Cubic YGa12 from first principles

This crystal was derived from YB12 (Fm-3m) by replacing B by Ga.

How was it computed?
The geometry is from r2SCAN (VASP, 520 eV cutoff) under symmetry constraints. Values from PBEsol (GPAW) and the machine-learned potential PET-MAD-S 1.6 follow a separate relaxation.

Computing times, on virtual CPUs of a shared AMD EPYC server
Method | k-points | One run
r2SCAN (VASP) | 6×6×6 | not given
r2SCAN (GPAW) | 6×6×6 | 2.6 min on 6 CPUs
PBEsol (GPAW) | 6×6×6 | 1.9 min on 2 CPUs
SCAN (VASP) | 6×6×6 | not given
OFR2 (VASP) | 6×6×6 | not given
HSE06 (VASP) | 6×6×6 | not given
PET-MAD-S 1.6 | n/a | under 1 s on 1 CPU
One run is the wall time to compute the 13-atom cell from scratch, at fixed geometry with those k-points, plus any analysis of its bands, orbitals and charges, which differs between methods. HSE06 (VASP) takes its exact exchange from every second k-point along each axis.

A machine-learned potential finds that this structure, once disturbed, distorts and gains at least 175 meV per atom. The density of states is a broadened average over interpolated bands, and can be 20% or more from the value at the Fermi level itself.

Where are the atoms?
The crystal is cubic (Fm-3m). Its primitive cell in POSCAR format:
YGa12
1.0
0 5.257 5.257
5.257 0 5.257
5.257 5.257 0
Ga Y
12 1
Direct
0.8413 0.5 0.5
0.1587 0.5 0.5
0.8413 0.5 0.1587
0.1587 0.5 0.8413
0.5 0.8413 0.1587
0.5 0.1587 0.8413
0.5 0.8413 0.5
0.5 0.1587 0.5
0.1587 0.8413 0.5
0.8413 0.1587 0.5
0.5 0.5 0.8413
0.5 0.5 0.1587
0 0 0

What does the calculation predict?
Property | r2SCAN | PBEsol | PET-MAD-S 1.6
Formation energy (eV/atom) | 0.012 | 0.078 | 0.002
Volume per atom (Å³) | 22.35 | 22.64 | 22.19
Bulk modulus (GPa) | 60 | 55 | 57
Density of states within 0.4 eV of E_F (states/eV per atom) | 0.17 | 0.21 | n/a
Shear modulus (GPa) | 25 | 18 | 37
Debye temperature from elasticity (K) | 257 | 222 | 308

It has no band gap in r2SCAN, and the states at the Fermi level are mainly Ga p and Y d. It has none in HSE06 either.

What is known of its stability?
At 0 K, PBEsol finds it unstable, with imaginary vibration at the zone centre (down to 67i cm⁻¹).